Relaxed structures: Zr

The outermost plane of Zr on both faces of a (10-10) film of Zr was replaced by Ti, Nb or Ta. The film has 8 atoms in its cell. They relaxed, at the in-plane lattice that an earlier step gave it.

A (10-10) film of Zr, about 11 Å thick, relaxed in PBEsol (VASP):
8
Lattice="3.1779 0 0 0 5.116 0 0 0 22.1738" pbc="T T F"
Zr 1.589 3.837 6.601
Zr 0 1.279 7.445
Zr 0 3.837 9.244
Zr 1.589 1.279 10.18
Zr 1.589 3.837 11.994
Zr 0 1.279 12.93
Zr 0 3.837 14.729
Zr 1.589 1.279 15.573

A (10-10) film of Zr, about 11 Å thick, with Ti for the outermost Zr, spin-polarized, relaxed in PBEsol (VASP):
8
Lattice="3.1779 0 0 0 5.116 0 0 0 21.9476" pbc="T T F"
Ti 1.589 3.837 6.692
Zr 0 1.279 7.369
Zr 0 3.837 9.117
Zr 1.589 1.279 10.059
Zr 1.589 3.837 11.889
Zr 0 1.279 12.83
Zr 0 3.837 14.578
Ti 1.589 1.279 15.255

A (10-10) film of Zr, about 11 Å thick, with Nb for the outermost Zr, relaxed in PBEsol (VASP):
8
Lattice="3.1779 0 0 0 5.116 0 0 0 21.9476" pbc="T T F"
Zr 0 1.279 6.969
Nb 1.589 3.837 7.391
Zr 1.589 1.279 9.486
Zr 0 3.837 9.727
Zr 0 1.279 12.221
Zr 1.589 3.837 12.462
Nb 1.589 1.279 14.556
Zr 0 3.837 14.979

A (10-10) film of Zr, about 11 Å thick, with Ta for the outermost Zr, relaxed in PBEsol (VASP):
8
Lattice="3.1779 0 0 0 5.116 0 0 0 21.9476" pbc="T T F"
Zr 0 1.279 6.848
Ta 1.589 3.837 7.438
Zr 1.589 1.279 9.384
Zr 0 3.837 9.81
Zr 0 1.279 12.137
Zr 1.589 3.837 12.563
Ta 1.589 1.279 14.51
Zr 0 3.837 15.099
